Relaxed structures: Al6NP4As

One point defect at a time was put into Al6NP4As: Al vacancy (site 2 of 6); P vacancy (site 1 of 4); N-on-P antisite (site 1 of 4). The perfect cell has 24 atoms. Its lattice was held, and the atoms relaxed.

A neutral Al vacancy (site 2 of 6) in Al6NP4As (Pm), 24-atom cell, relaxed in r2SCAN:
23
Lattice="6.5113 -3.7711 -0.0213 -6.5113 -3.7711 0.0213 0.0301 3.7711 -9.2296" pbc="T T T"
P -2.767 -1.886 -7.467
P 3.37 -1.886 -7.094
P 0.258 -3.778 -6.95
P 0.258 0.007 -6.95
Al -5.064 -1.886 -6.358
Al -1.989 -3.796 -6.27
Al -1.989 0.025 -6.27
Al 1.303 -1.886 -6.081
P -2.298 -3.721 -3.843
As -5.494 -1.886 -3.848
P -2.298 -0.05 -3.843
As 1.166 -1.886 -3.665
Al -1.13 -1.886 -2.97
Al 5.162 -1.886 -2.913
Al 2.121 -3.859 -2.613
Al -4.391 -3.683 -2.592
N 1.876 -4.168 -0.843
N -4.635 -3.374 -0.821
P -1.137 -1.886 -0.672
P -1.355 -5.657 -0.356
Al 2.818 -5.657 -0.215
Al 0.224 -3.81 -0.095
Al -6.288 -3.732 -0.074

A neutral Al vacancy (site 2 of 6) in Al6NP4As (Pm), 24-atom cell, relaxed in PBEsol:
23
Lattice="6.4945 -3.7665 -0.0296 -6.4945 -3.7665 0.0296 0.0418 3.7665 -9.2206" pbc="T T T"
P -2.726 -1.883 -7.492
P 3.382 -1.883 -7.096
P 0.278 -3.777 -6.944
P 0.278 0.01 -6.944
Al -4.997 -1.883 -6.361
Al -1.968 -3.786 -6.261
Al -1.968 0.02 -6.261
Al 1.318 -1.883 -6.073
As -5.487 -1.883 -3.852
P -2.302 -3.714 -3.845
P -2.302 -0.053 -3.845
As 1.166 -1.883 -3.659
Al -1.132 -1.883 -2.96
Al 5.139 -1.883 -2.901
Al 2.114 -3.861 -2.61
Al -4.381 -3.672 -2.58
N 1.875 -4.154 -0.833
N -4.62 -3.379 -0.803
P -1.15 -1.883 -0.655
P -1.375 -5.65 -0.34
Al 2.811 -5.65 -0.215
Al 0.213 -3.809 -0.097
Al -6.282 -3.724 -0.068

A neutral P vacancy (site 1 of 4) in Al6NP4As (Pm), 24-atom cell, relaxed in r2SCAN:
23
Lattice="6.5113 -3.7711 -0.0213 -6.5113 -3.7711 0.0213 0.0301 3.7711 -9.2296" pbc="T T T"
P -3.261 -1.886 -7.175
P 3.27 -1.886 -7.095
P 0.065 -3.737 -6.997
P 0.065 -0.034 -6.997
Al 4.336 0.015 -6.256
Al -2.175 -0.015 -6.234
Al -5.396 -1.886 -6.112
Al 1.177 -1.886 -6.106
P -2.245 -3.761 -3.824
P -2.245 -0.01 -3.824
As 1.194 -1.886 -3.693
As -5.618 -1.886 -3.6
Al -1.099 -1.886 -3.081
Al 2.191 -3.845 -2.728
Al -4.32 -3.697 -2.707
Al 5.104 -1.886 -2.658
N 2.193 -3.867 -0.801
N -4.318 -3.675 -0.779
P -1.021 -1.886 -0.75
Al 3.132 -1.886 -0.433
Al 3.021 -5.657 -0.211
Al -6.108 -3.765 -0.101
Al 0.403 -3.777 -0.122

A neutral P vacancy (site 1 of 4) in Al6NP4As (Pm), 24-atom cell, relaxed in PBEsol:
23
Lattice="6.4945 -3.7665 -0.0296 -6.4945 -3.7665 0.0296 0.0418 3.7665 -9.2206" pbc="T T T"
P -3.253 -1.883 -7.172
P 3.276 -1.883 -7.102
P 0.071 -3.727 -6.997
P 0.071 -0.039 -6.997
Al 4.33 0.019 -6.257
Al -2.164 -0.019 -6.228
Al -5.378 -1.883 -6.1
Al 1.191 -1.883 -6.098
P -2.229 -3.762 -3.821
P -2.229 -0.004 -3.821
As 1.216 -1.883 -3.683
As -5.626 -1.883 -3.581
Al -1.085 -1.883 -3.082
Al 2.199 -3.854 -2.725
Al -4.296 -3.679 -2.695
Al 5.077 -1.883 -2.623
N 2.202 -3.852 -0.795
N -4.292 -3.681 -0.766
P -1.022 -1.883 -0.746
Al 3.094 -1.883 -0.443
Al 3.013 -5.65 -0.225
Al -6.092 -3.765 -0.101
Al 0.403 -3.768 -0.13

A neutral N-on-P antisite (site 1 of 4) in Al6NP4As (Pm), 24-atom cell, relaxed in r2SCAN:
24
Lattice="6.5113 -3.7711 -0.0213 -6.5113 -3.7711 0.0213 0.0301 3.7711 -9.2296" pbc="T T T"
P -3.216 -1.886 -7.09
P 3.193 -1.886 -7.065
P 0.022 -3.748 -7.046
P 0.022 -0.023 -7.046
Al -2.167 0.043 -6.176
Al 4.344 -0.043 -6.197
Al 1.122 1.886 -6.218
Al 1.078 -1.886 -6.118
As -5.269 -1.886 -3.755
P -2.148 -3.875 -3.742
As 1.121 -1.886 -3.708
P -2.148 0.104 -3.742
Al -1.166 -1.886 -3.053
Al -0.906 -5.657 -2.727
Al -4.271 -3.795 -2.694
Al 2.24 -3.747 -2.715
N -0.483 -5.657 -0.905
N -4.44 -3.832 -0.755
N 2.071 -3.71 -0.777
P -1.117 -1.886 -0.736
Al 0.149 -7.285 -0.24
Al 3.037 -5.657 -0.179
Al 0.149 -4.028 -0.24
Al 2.54 -1.886 -0.122

A neutral N-on-P antisite (site 1 of 4) in Al6NP4As (Pm), 24-atom cell, relaxed in PBEsol:
24
Lattice="6.4945 -3.7665 -0.0296 -6.4945 -3.7665 0.0296 0.0418 3.7665 -9.2206" pbc="T T T"
P -3.181 -1.883 -7.082
P 3.189 -1.883 -7.073
P 0.034 -3.743 -7.044
P 0.034 -0.023 -7.044
Al 4.343 -0.051 -6.199
Al -2.151 0.051 -6.169
Al 1.139 1.883 -6.228
Al 1.085 -1.883 -6.104
As -5.249 -1.883 -3.753
P -2.142 -3.878 -3.743
As 1.119 -1.883 -3.69
P -2.142 0.111 -3.743
Al -1.174 -1.883 -3.042
Al -0.905 -5.65 -2.724
Al -4.254 -3.785 -2.675
Al 2.241 -3.748 -2.705
N -0.492 -5.65 -0.9
N 2.074 -3.722 -0.768
N -4.421 -3.811 -0.739
P -1.113 -1.883 -0.719
Al 0.15 -7.281 -0.241
Al 3.003 -5.65 -0.2
Al 0.15 -4.019 -0.241
Al 2.542 -1.883 -0.131
